Relaxed structures: CdHg2Zn2Se5

In CdHg2Zn2Se5, every Se atom was replaced by S or Te. Each began in the structure of CdHg2Zn2Se5, and the atoms and the lattice relaxed within its symmetry.

CdHg2Zn2S5 (I-4m2), relaxed in PBEsol:
{"group": "I-4m2", "cell": {"a": 3.974, "c": 28.615}, "sites": [["Cd", "2b", 0, 0, 0.5], ["Hg", "4e", 0, 0, 0.108], ["S", "2c", 0, 0.5, 0.25], ["S", "4f", 0, 0.5, 0.0533], ["S", "4f", 0, 0.5, 0.6628], ["Zn", "4e", 0, 0, 0.2939]]}

CdHg2Zn2S5 (I-4m2), relaxed in r2SCAN:
{"group": "I-4m2", "cell": {"a": 4.0, "c": 28.912}, "sites": [["Cd", "2b", 0, 0, 0.5], ["Hg", "4e", 0, 0, 0.1082], ["S", "2c", 0, 0.5, 0.25], ["S", "4f", 0, 0.5, 0.0534], ["S", "4f", 0, 0.5, 0.6631], ["Zn", "4e", 0, 0, 0.2937]]}

CdHg2Zn2Te5 (I-4m2), relaxed in PBEsol:
{"group": "I-4m2", "cell": {"a": 4.466, "c": 31.756}, "sites": [["Cd", "2b", 0, 0, 0.5], ["Hg", "4e", 0, 0, 0.1061], ["Te", "2c", 0, 0.5, 0.25], ["Te", "4f", 0, 0.5, 0.0528], ["Te", "4f", 0, 0.5, 0.6595], ["Zn", "4e", 0, 0, 0.2955]]}

CdHg2Zn2Te5 (I-4m2), relaxed in r2SCAN:
{"group": "I-4m2", "cell": {"a": 4.502, "c": 32.112}, "sites": [["Cd", "2b", 0, 0, 0.5], ["Hg", "4e", 0, 0, 0.1063], ["Te", "2c", 0, 0.5, 0.25], ["Te", "4f", 0, 0.5, 0.0529], ["Te", "4f", 0, 0.5, 0.6597], ["Zn", "4e", 0, 0, 0.2955]]}

CdHg2Zn2S5 (I-4m2), held on the lattice of CdHg2Zn2Se5, relaxed in HSE06:
{"group": "I-4m2", "cell": {"a": 4.211, "c": 30.136}, "sites": [["Cd", "2b", 0, 0, 0.5], ["Hg", "4e", 0, 0, 0.1071], ["S", "2c", 0, 0.5, 0.25], ["S", "4f", 0, 0.5, 0.0531], ["S", "4f", 0, 0.5, 0.6611], ["Zn", "4e", 0, 0, 0.2946]]}

CdHg2Zn2S5 (I-4m2), held on the lattice of CdHg2Zn2Se5, relaxed in PBEsol:
{"group": "I-4m2", "cell": {"a": 4.169, "c": 29.867}, "sites": [["Cd", "2b", 0, 0, 0.5], ["Hg", "4e", 0, 0, 0.1075], ["S", "2c", 0, 0.5, 0.25], ["S", "4f", 0, 0.5, 0.0531], ["S", "4f", 0, 0.5, 0.662], ["Zn", "4e", 0, 0, 0.2943]]}

CdHg2Zn2S5 (I-4m2), held on the lattice of CdHg2Zn2Se5, relaxed in r2SCAN:
{"group": "I-4m2", "cell": {"a": 4.194, "c": 30.151}, "sites": [["Cd", "2b", 0, 0, 0.5], ["Hg", "4e", 0, 0, 0.1078], ["S", "2c", 0, 0.5, 0.25], ["S", "4f", 0, 0.5, 0.0531], ["S", "4f", 0, 0.5, 0.6626], ["Zn", "4e", 0, 0, 0.294]]}
